Relaxed structures: Sn2P2O7

Biaxial strain was applied to Sn2P2O7 in the (001) plane. Positive strain is tensile. The atoms and the rest of the lattice relaxed, so that the only stress is the imposed one.

Sn2P2O7 (P21/c), unstable to distortion according to a learned potential, relaxed in PBEsol (VASP):
{"group": "P2_1/c", "cell": {"a": 5.204, "b": 9.708, "c": 7.254, "beta": 114.74}, "sites": [["O", "2a", 0, 0, 0], ["O", "4e", 0.0822, 0.7318, 0.6709], ["O", "4e", 0.1049, 0.0412, 0.6969], ["O", "4e", 0.42, 0.1461, 0.0409], ["P", "4e", 0.1203, 0.1095, 0.893], ["Sn", "4e", 0.3445, 0.6191, 0.1213]]}

Sn2P2O7 (P21/c), -1.5% biaxial strain in the (001) plane, relaxed in PBEsol (VASP):
{"group": "P2_1/c", "cell": {"a": 5.126, "b": 9.563, "c": 7.278, "beta": 114.45}, "sites": [["O", "2a", 0, 0, 0], ["O", "4e", 0.0815, 0.7349, 0.6695], ["O", "4e", 0.1042, 0.0424, 0.6958], ["O", "4e", 0.4257, 0.1466, 0.0391], ["P", "4e", 0.1217, 0.1104, 0.8922], ["Sn", "4e", 0.3534, 0.6177, 0.1234]]}

Sn2P2O7 (P21/c), +1.5% biaxial strain in the (001) plane, relaxed in PBEsol (VASP):
{"group": "P2_1/c", "cell": {"a": 5.282, "b": 9.854, "c": 7.251, "beta": 115.1}, "sites": [["O", "2a", 0, 0, 0], ["O", "4e", 0.0833, 0.7285, 0.6725], ["O", "4e", 0.1045, 0.0396, 0.6981], ["O", "4e", 0.4145, 0.1454, 0.0418], ["P", "4e", 0.1184, 0.1082, 0.8933], ["Sn", "4e", 0.3367, 0.6205, 0.1214]]}

Sn2P2O7 (P21/c), +3% biaxial strain in the (001) plane, relaxed in PBEsol (VASP):
{"group": "P2_1/c", "cell": {"a": 5.36, "b": 9.999, "c": 7.281, "beta": 115.64}, "sites": [["O", "2a", 0, 0, 0], ["O", "4e", 0.0855, 0.7246, 0.6752], ["O", "4e", 0.1028, 0.0369, 0.6999], ["O", "4e", 0.4087, 0.1445, 0.0416], ["P", "4e", 0.1158, 0.1065, 0.893], ["Sn", "4e", 0.3298, 0.6222, 0.1238]]}

Sn2P2O7 (P21/c), +3% biaxial strain in the (001) plane, other dimensions held, relaxed in PBEsol (VASP):
{"group": "P2_1/c", "cell": {"a": 5.36, "b": 9.999, "c": 7.292, "beta": 115.39}, "sites": [["O", "2a", 0, 0, 0], ["O", "4e", 0.084, 0.7247, 0.6745], ["O", "4e", 0.1041, 0.0367, 0.7007], ["O", "4e", 0.4085, 0.1443, 0.0416], ["P", "4e", 0.1164, 0.1064, 0.8933], ["Sn", "4e", 0.3302, 0.6224, 0.1248]]}
